Relaxed structures: Y2ZnMnO6

One point defect at a time was put into Y2ZnMnO6: Zn vacancy; O interstitial. The perfect cell has 40 atoms. Its lattice was held, and the atoms relaxed.

Y2ZnMnO6 (C2/m), spin-polarized, relaxed in r2SCAN:
{"group": "C2/m", "cell": {"a": 9.32, "b": 5.311, "c": 5.371, "beta": 123.91}, "sites": [["Mn", "2d", 0, 0.5, 0.5], ["O", "4i", 0.2334, 0.5, 0.8434], ["O", "8j", 0.0639, 0.2556, 0.3252], ["Y", "4i", 0.2485, 0, 0.7268], ["Zn", "2a", 0, 0, 0]]}

A neutral Zn vacancy in Y2ZnMnO6 (C2/m), 40-atom cell, spin-polarized, relaxed in r2SCAN:
{"group": "C2/m", "cell": {"a": 10.741, "b": 10.622, "c": 9.32, "beta": 123.91}, "sites": [["Mn", "4e", 0.25, 0.25, 0], ["Mn", "4i", 0.2447, 0.5, 0.4852], ["O", "4i", 0.0688, 0.5, 0.2607], ["O", "4i", 0.0915, 0, 0.289], ["O", "8j", 0.0785, 0.2399, 0.7658], ["O", "8j", 0.155, 0.3689, 0.0574], ["O", "8j", 0.1595, 0.3765, 0.5586], ["O", "8j", 0.1667, 0.1262, 0.06], ["O", "8j", 0.1718, 0.1217, 0.5813], ["Y", "4i", 0.1386, 0, 0.7711], ["Y", "4i", 0.1435, 0.5, 0.751], ["Y", "8j", 0.1314, 0.2354, 0.2414], ["Zn", "2b", 0, 0.5, 0], ["Zn", "4h", 0, 0.2453, 0.5]]}

A neutral Zn vacancy in Y2ZnMnO6 (C2/m), 40-atom cell, spin-polarized, relaxed in PBEsol:
{"group": "C2/m", "cell": {"a": 10.706, "b": 10.562, "c": 9.273, "beta": 123.76}, "sites": [["Mn", "4e", 0.25, 0.25, 0], ["Mn", "4i", 0.2455, 0.5, 0.4857], ["O", "4i", 0.0697, 0.5, 0.2632], ["O", "4i", 0.0915, 0, 0.2899], ["O", "8j", 0.0781, 0.2388, 0.7669], ["O", "8j", 0.156, 0.3686, 0.0583], ["O", "8j", 0.1609, 0.3762, 0.5597], ["O", "8j", 0.1688, 0.1262, 0.0621], ["O", "8j", 0.1726, 0.1213, 0.5824], ["Y", "4i", 0.1392, 0, 0.7711], ["Y", "4i", 0.1427, 0.5, 0.7493], ["Y", "8j", 0.1328, 0.2367, 0.2425], ["Zn", "2b", 0, 0.5, 0], ["Zn", "4h", 0, 0.2451, 0.5]]}

A neutral Zn vacancy in Y2ZnMnO6 (C2/m), 40-atom cell, spin-polarized, relaxed in r2SCAN+rVV10:
{"group": "C2/m", "cell": {"a": 10.74, "b": 10.588, "c": 9.284, "beta": 124.03}, "sites": [["Mn", "4e", 0.25, 0.25, 0], ["Mn", "4i", 0.2442, 0.5, 0.4841], ["O", "4i", 0.0681, 0.5, 0.2591], ["O", "4i", 0.0919, 0, 0.2873], ["O", "8j", 0.079, 0.2416, 0.7647], ["O", "8j", 0.1549, 0.3687, 0.0573], ["O", "8j", 0.1593, 0.3766, 0.5581], ["O", "8j", 0.1644, 0.1254, 0.0565], ["O", "8j", 0.1717, 0.122, 0.5812], ["Y", "4i", 0.1378, 0, 0.7723], ["Y", "4i", 0.1436, 0.5, 0.7517], ["Y", "8j", 0.1299, 0.234, 0.2405], ["Zn", "2b", 0, 0.5, 0], ["Zn", "4h", 0, 0.2456, 0.5]]}

A neutral O interstitial in Y2ZnMnO6 (C2/m), 40-atom cell, spin-polarized, relaxed in r2SCAN:
{"group": "C2/m", "cell": {"a": 10.741, "b": 10.622, "c": 9.32, "beta": 123.91}, "sites": [["Mn", "4e", 0.25, 0.25, 0], ["Mn", "4i", 0.2419, 0, 0.4978], ["O", "2d", 0, 0.5, 0.5], ["O", "4i", 0.0765, 0, 0.266], ["O", "4i", 0.0825, 0.5, 0.2628], ["O", "8j", 0.0808, 0.2601, 0.7657], ["O", "8j", 0.154, 0.1326, 0.0574], ["O", "8j", 0.1559, 0.1202, 0.565], ["O", "8j", 0.1655, 0.3763, 0.0599], ["O", "8j", 0.1798, 0.3664, 0.5606], ["Y", "4i", 0.1316, 0, 0.7461], ["Y", "4i", 0.1464, 0.5, 0.7819], ["Y", "8j", 0.1332, 0.2596, 0.2502], ["Zn", "2a", 0, 0, 0], ["Zn", "2b", 0, 0.5, 0], ["Zn", "4h", 0, 0.2576, 0.5]]}

A neutral O interstitial in Y2ZnMnO6 (C2/m), 40-atom cell, spin-polarized, relaxed in PBEsol:
{"group": "C2/m", "cell": {"a": 10.706, "b": 10.562, "c": 9.273, "beta": 123.76}, "sites": [["Mn", "4e", 0.25, 0.25, 0], ["Mn", "4i", 0.2416, 0, 0.4981], ["O", "2d", 0, 0.5, 0.5], ["O", "4i", 0.0766, 0, 0.2666], ["O", "4i", 0.0824, 0.5, 0.2632], ["O", "8j", 0.0805, 0.2609, 0.7662], ["O", "8j", 0.1544, 0.1329, 0.0589], ["O", "8j", 0.1562, 0.1204, 0.5662], ["O", "8j", 0.1665, 0.3766, 0.0614], ["O", "8j", 0.1807, 0.3659, 0.561], ["Y", "4i", 0.1318, 0, 0.7468], ["Y", "4i", 0.1463, 0.5, 0.7803], ["Y", "8j", 0.1334, 0.2605, 0.2502], ["Zn", "2a", 0, 0, 0], ["Zn", "2b", 0, 0.5, 0], ["Zn", "4h", 0, 0.2584, 0.5]]}

A neutral O interstitial in Y2ZnMnO6 (C2/m), 40-atom cell, spin-polarized, relaxed in r2SCAN+rVV10:
{"group": "C2/m", "cell": {"a": 10.74, "b": 10.588, "c": 9.284, "beta": 124.03}, "sites": [["Mn", "4e", 0.25, 0.25, 0], ["Mn", "4i", 0.2419, 0, 0.4977], ["O", "2d", 0, 0.5, 0.5], ["O", "4i", 0.0767, 0, 0.2649], ["O", "4i", 0.0826, 0.5, 0.2626], ["O", "8j", 0.081, 0.2602, 0.7649], ["O", "8j", 0.1533, 0.1328, 0.0565], ["O", "8j", 0.1553, 0.1203, 0.564], ["O", "8j", 0.1654, 0.3766, 0.0594], ["O", "8j", 0.1797, 0.3662, 0.5602], ["Y", "4i", 0.1305, 0, 0.7454], ["Y", "4i", 0.1467, 0.5, 0.7831], ["Y", "8j", 0.1326, 0.2597, 0.2502], ["Zn", "2a", 0, 0, 0], ["Zn", "2b", 0, 0.5, 0], ["Zn", "4h", 0, 0.2581, 0.5]]}
